Computed properties of Sc4Se3Te3 (Pm)

This crystal was built from Sb4Se3Te3 (Pm; itself made from Sb2Se3 by substitution) by replacing Sb by Sc.

The DFT code relaxed the cell in PBE+D3(BJ), with the DFT code's soft PAW datasets, plane waves to 420 eV, Gaussian smearing of 0.1 eV.

Computing times, on virtual CPUs of a shared Intel Xeon (Granite Rapids) server
Method | k-points | One run
PBE+D3(BJ) | 3×8×3 | 3 min on 4 CPUs
One run is the wall time to compute the 20-atom cell from scratch, at fixed geometry with those k-points, plus any analysis of its bands, orbitals and charges, which differs between methods.

An atom moved by 0.8 Å as the cell relaxed, so its bonds may not be those that it was built with. The density of states is a broadened average over interpolated bands, and can be 20% or more from the value at the Fermi level itself.

Property | PBE+D3(BJ)
Formation energy (eV/atom) | −1.404
Volume per atom (Å³) | 23.03
Density of states within 0.4 eV of E_F (states/eV per atom) | 0.12

It has no band gap in PBE+D3(BJ), and the states at the Fermi level are mainly Sc d and Te p.

The crystal is monoclinic (Pm). Its primitive cell in extended XYZ format, in Å:
20
Lattice="-10.8929 0 0.0359 0 -3.8409 0 -0.0328 0 11.0078" pbc="T T T"
Se -4.097 -1.92 5.972
Se -6.799 0 5.085
Se -8.85 -1.92 2.587
Se -7.43 -1.92 7.873
Se -0.585 -1.92 4.304
Se -4.876 -1.92 9.668
Sc -10.88 0 2.414
Sc -10.904 -1.92 8.897
Sc -5.558 -1.92 3.531
Sc -5.398 0 7.612
Sc -7.435 -1.92 10.565
Sc -3.545 0 0.149
Sc -2.098 0 5.664
Sc -8.755 -1.92 5.24
Te -9.565 0 10.631
Te -1.375 -1.92 0.522
Te -2.217 0 8.537
Te -3.354 0 3.054
Te -10.249 0 6.827
Te -6.178 0 1.342